Relaxed structures: ZnMgSe2

The Mg and Zn atoms of ZnMgSe2 were arranged in different patterns on the sites that they share. All patterns used one cell of 16 atoms with 8 of these sites, and the atoms and the lattice relaxed.

ZnMgSe2 (Cm), Cm order, relaxed in HSE06 (VASP):
{"group": "Cm", "cell": {"a": 13.433, "b": 8.238, "c": 9.8, "beta": 133.23}, "sites": [["Mg", "2a", 0.0795, 0.5, 0.6646], ["Mg", "2a", 0.1683, 0.5, 0.3331], ["Mg", "4b", 0.4171, 0.2518, 0.8348], ["Se", "2a", 0.2675, 0, 0.6589], ["Se", "2a", 0.2689, 0.5, 0.6647], ["Se", "2a", 0.346, 0, 0.3239], ["Se", "2a", 0.3602, 0.5, 0.334], ["Se", "4b", 0.0203, 0.2458, 0.1713], ["Se", "4b", 0.1103, 0.2431, 0.8381], ["Zn", "2a", 0.0862, 0, 0.6661], ["Zn", "2a", 0.1631, 0, 0.3301], ["Zn", "4b", 0.3341, 0.2493, 0.1681]]}

ZnMgSe2 (Cm), Cm order, relaxed in PBEsol (VASP):
{"group": "Cm", "cell": {"a": 13.36, "b": 8.183, "c": 9.742, "beta": 133.23}, "sites": [["Mg", "2a", 0.078, 0.5, 0.664], ["Mg", "2a", 0.169, 0.5, 0.3327], ["Mg", "4b", 0.4174, 0.2521, 0.8353], ["Se", "2a", 0.2663, 0, 0.6566], ["Se", "2a", 0.2678, 0.5, 0.6639], ["Se", "2a", 0.3436, 0, 0.3214], ["Se", "2a", 0.362, 0.5, 0.3343], ["Se", "4b", 0.0199, 0.2448, 0.1726], ["Se", "4b", 0.1119, 0.2411, 0.8395], ["Zn", "2a", 0.087, 0, 0.6659], ["Zn", "2a", 0.1624, 0, 0.3293], ["Zn", "4b", 0.3344, 0.2491, 0.1686]]}

ZnMgSe2 (Cm), Cm order, relaxed in r2SCAN (VASP):
{"group": "Cm", "cell": {"a": 13.401, "b": 8.205, "c": 9.77, "beta": 133.26}, "sites": [["Mg", "2a", 0.0799, 0.5, 0.665], ["Mg", "2a", 0.168, 0.5, 0.3324], ["Mg", "4b", 0.4172, 0.2519, 0.8345], ["Se", "2a", 0.2667, 0, 0.6578], ["Se", "2a", 0.2687, 0.5, 0.6641], ["Se", "2a", 0.3454, 0, 0.3238], ["Se", "2a", 0.3604, 0.5, 0.3339], ["Se", "4b", 0.0198, 0.2453, 0.1713], ["Se", "4b", 0.1111, 0.2424, 0.8388], ["Zn", "2a", 0.086, 0, 0.6655], ["Zn", "2a", 0.1628, 0, 0.3299], ["Zn", "4b", 0.3347, 0.2491, 0.1691]]}
